Relaxed structures: NaSbO3

One point defect at a time was put into NaSbO3: Na vacancy; Sb vacancy; Sb interstitial. The perfect cell has 40 atoms. Its lattice was held, and the atoms relaxed.

NaSbO3 (Fd-3m), relaxed in PBE (VASP):
{"group": "Fd-3m", "origin": 2, "cell": {"a": 10.386}, "sites": [["Na", "16c", 0, 0, 0], ["O", "48f", 0.0779, 0.375, 0.875], ["Sb", "16d", 0, 0, 0.5]]}

A neutral Na vacancy in NaSbO3 (Fd-3m), 40-atom cell, spin-polarized, relaxed in PBE (VASP):
{"group": "P2/m", "cell": {"a": 7.344, "b": 7.344, "c": 10.386, "beta": 90.0}, "sites": [["Na", "1d", 0.5, 0, 0], ["Na", "1f", 0, 0.5, 0.5], ["Na", "1h", 0.5, 0.5, 0.5], ["Na", "4o", 0.2409, 0.2422, 0.7595], ["O", "2m", 0.2495, 0, 0.5779], ["O", "2m", 0.2609, 0, 0.1774], ["O", "2n", 0.2498, 0.5, 0.9223], ["O", "2n", 0.2539, 0.5, 0.3306], ["O", "4o", 0.0482, 0.2033, 0.3755], ["O", "4o", 0.0489, 0.3038, 0.1286], ["O", "4o", 0.4543, 0.2979, 0.1254], ["O", "4o", 0.4549, 0.2038, 0.3756], ["Sb", "1b", 0, 0.5, 0], ["Sb", "1c", 0, 0, 0.5], ["Sb", "1e", 0.5, 0.5, 0], ["Sb", "1g", 0.5, 0, 0.5], ["Sb", "4o", 0.2517, 0.2505, 0.2506]]}

A neutral Sb vacancy in NaSbO3 (Fd-3m), 40-atom cell, spin-polarized, relaxed in PBE (VASP):
39
Lattice="0 -5.193 -5.193 0 -5.193 5.193 -10.386 0 0" pbc="T T T"
O -7.851 -5.057 -4.931
O -10.347 -5.241 -3.146
O -10.34 -2.85 -2.724
O -4.715 -7.787 -2.575
O -0.503 -7.748 -2.618
O -2.609 -5.658 -2.608
O -7.844 -4.635 -2.54
O -5.196 -5.173 -2.123
Na -9.095 -6.461 -1.321
Sb -3.902 -6.494 -1.287
Sb -6.462 -3.862 -1.305
Na -6.465 -9.002 -1.214
Na -1.333 -3.867 -1.168
O -2.55 -7.821 -0.557
O -10.204 -8.45 -0.258
O -7.775 -2.802 -0.251
O -5.255 -7.224 0.04
O -7.301 -5.164 -0.033
O -3.09 -5.206 0.006
O -5.138 -3.089 -0.027
O -0.03 -2.337 0.214
O -2.667 -2.561 0.5
O -7.987 -7.523 0.669
Na -1.339 -6.567 1.221
Sb -9.095 -9.059 1.278
Na -3.902 -9.071 1.29
Sb -3.902 -3.885 1.297
Na -6.471 -1.42 1.278
Sb -1.343 -1.284 1.274
Sb -6.553 -6.378 1.401
Na -9.095 -3.946 1.357
O -5.162 -5.168 2.152
O -5.722 -7.72 2.627
O -2.642 -4.74 2.58
O -7.688 -5.333 2.672
O -0.116 -5.261 2.745
Sb -1.252 -3.989 3.79
Na -3.902 -6.483 3.894
O -2.083 -5.215 5.132

A neutral Sb interstitial in NaSbO3 (Fd-3m), 40-atom cell, relaxed in PBE (VASP):
41
Lattice="0 -5.193 -5.193 0 -5.193 5.193 -10.386 0 0" pbc="T T T"
Na -3.846 -3.971 -3.926
Sb -9.117 -3.922 -3.86
Na -8.732 -6.811 -3.375
O -0.035 -5.256 -3.098
O -2.666 -5.715 -2.628
O -5.602 -2.756 -2.618
O -0.549 -7.792 -2.541
O -7.875 -4.775 -2.502
O -9.944 -2.641 -2.544
O -5.272 -5.388 -2.13
Na -3.795 -1.427 -1.354
Sb -3.893 -6.599 -1.319
Sb -6.451 -4.01 -1.313
Na -1.185 -4.03 -1.161
Sb -9.076 -1.417 -1.232
Na -9.235 -6.494 -0.818
O -2.619 -7.879 -0.471
O -7.685 -2.637 -0.512
O -5.196 -7.458 -0.059
O -2.132 -0.105 -0.052
O -0.039 -8.34 0.046
O -3.082 -5.324 -0.014
O -5.119 -3.232 -0.043
O -7.213 -5.251 0.098
O -10.349 -2.133 0.093
O -8.262 -0.109 0.075
O -7.784 -7.859 0.527
O -2.571 -2.706 0.466
Na -6.097 -1.479 1.176
Sb -6.379 -6.655 1.296
Na -1.272 -6.517 1.265
Sb -3.844 -4.031 1.287
Sb -1.375 -1.351 1.306
Sb -8.994 -4.401 1.425
O -5.133 -5.341 2.136
O -7.801 -5.855 2.562
O -2.502 -4.818 2.555
O -4.642 -2.729 2.569
O -10.269 -5.185 3.174
Na -6.557 -3.902 3.806
Sb -1.318 -3.941 3.916
